Orthorhombic ScSiNO2 from first principles

This crystal was derived from LuTiNO2 (Imma; itself made from LaTiNO2 by substitution) by replacing Ti by Si, then replacing Lu by Sc.

How was it computed?
HSE06: hybrid DFT (VASP), gave the structure
r2SCAN: meta-GGA DFT (VASP), relaxed for itself
SevenNet-l3i5: machine-learned potential, relaxed for itself
TM: meta-GGA DFT (VASP), at the HSE06 geometry

Computing times, on virtual CPUs of a shared Intel Xeon server
Method | k-points | One run
HSE06 (VASP) | 3×3×3 | 2.9 min on 8 CPUs
r2SCAN (VASP) | 7×7×7 | 4.2 min on 1 CPU
TM (VASP) | 7×7×7 | 3.6 min on 1 CPU
PBE0 (VASP) | 3×3×3 | 2.9 min on 8 CPUs
SevenNet-l3i5 | n/a | under 1 s on 1 CPU
One run is the wall time to compute the 10-atom cell from scratch, at fixed geometry with those k-points, plus any analysis of its bands, orbitals and charges, which differs between methods. Semilocal runs correct the energies, forces and stresses of HSE06 (VASP) and PBE0 (VASP) for a coarse k-mesh, and a single run's time leaves them out.

A machine-learned potential finds that this structure, once disturbed, distorts and gains at least 44 meV per atom. TM is Tao and Mo's meta-GGA, which comes from an expansion of the density matrix. TM typically makes a semiconductor's gap 1.0 eV too narrow. The HSE06 k-mesh is coarse, which can put its gap about 0.05 eV off.

Where are the atoms?
The crystal is orthorhombic, Imma (No. 74), with a = 4.936 Å, b = 7.103 Å, c = 5.021 Å. Its sites are N 4e (0, 1/4, 0.594); O 8g (1/4, 0.053, 1/4); Si 4b (0, 0, 1/2); Sc 4e (0, 1/4, 0.006). Sc has 1 N at 2.07 and 4 O at 2.23 Å; Si has 2 N at 1.84 and 4 O at 1.80 Å.

What is known of its stability?
At 0 K, SevenNet-l3i5 finds it unstable, with imaginary vibration at the zone centre (down to 73i cm⁻¹).

What does the calculation predict?
Band gap (eV): HSE06 gives 2.89, r2SCAN gives 1.90, TM gives 1.56
Formation energy (eV/atom): HSE06 gives −2.379, r2SCAN gives −2.489, SevenNet-l3i5 gives −2.196
Volume per atom (Å³): HSE06 gives 8.80, r2SCAN gives 8.87, SevenNet-l3i5 gives 9.04
Harmonic-mean electron mass (m_e): r2SCAN gives 0.866, TM gives 0.836
Harmonic-mean hole mass (m_e): r2SCAN gives 0.59, TM gives 0.58

In HSE06 the gap is direct; the valence edge is mainly N p; the conduction edge is mainly Sc d.